LiBC4As4 (P-43m)

LiBC4As4 was derived from LiBC4N4 (P-43m) by replacing N by As.

r2SCAN: meta-GGA DFT (our DFT code), gave the structure
HSE06: hybrid DFT (VASP), relaxed for itself
PBEsol: plane-wave DFT (our DFT code), relaxed for itself

Computing times, on virtual CPUs of a shared AMD EPYC server
Method | k-points | One run
r2SCAN (our DFT code) | 4×4×4 | 44 s on 1 CPU
PBEsol (our DFT code) | 4×4×4 | 15 s on 1 CPU
r2SCAN+D3(BJ)-ATM (our DFT code) | 4×4×4 | 23 s on 1 CPU
B3LYP (our DFT code) | 3×3×3 | 84 s on 1 CPU
HSE06 (VASP) | 3×3×3 | not given
One run is the wall time to compute the 10-atom cell from scratch, at fixed geometry with those k-points, plus any analysis of its bands, orbitals and charges, which differs between methods. Semilocal runs correct the energies, forces and stresses of B3LYP (our DFT code) and HSE06 (VASP) for a coarse k-mesh, and a single run's time leaves them out.

A machine-learned potential finds that this structure, once disturbed, distorts and gains at least 99 meV per atom. The formation energy's elemental references include diamond-cubic C. The HSE06 k-mesh is coarse, which can put its gap about 0.05 eV off.

The crystal is cubic (P-43m). Its primitive cell in POSCAR format:
LiBC4As4
1.0
6.7343 0 0
0 6.7343 0
0 0 6.7343
Li B C As
1 1 4 4
Direct
0 0 0
0.5 0.5 0.5
0.3644 0.3644 0.3644
0.3644 0.6356 0.6356
0.6356 0.6356 0.3644
0.6356 0.3644 0.6356
0.2229 0.2229 0.2229
0.2229 0.7771 0.7771
0.7771 0.7771 0.2229
0.7771 0.2229 0.7771

At 0 K, r2SCAN finds a vibration that is very soft or unstable. In r2SCAN it is unstable against its elements.

Property | r2SCAN | HSE06 | PBEsol
Band gap (eV) | 2.83 | 3.50 | 2.47
Formation energy (eV/atom) | 1.000 | 1.080 | 1.176
Volume per atom (Å³) | 30.54 | 30.98 | 29.99
Harmonic-mean electron mass (m_e) | n/a | 6.313 | n/a
Harmonic-mean hole mass (m_e) | 2.29 | 2.23 | 2.24
Long-wavelength refractive index | 1.80 | n/a | 1.88

In r2SCAN the gap is indirect; the valence edge is mainly As p and C p; the conduction edge is mainly As p and C p. AK13 in the program VASP disagrees on the harmonic-mean hole mass, giving 3.65 m_e.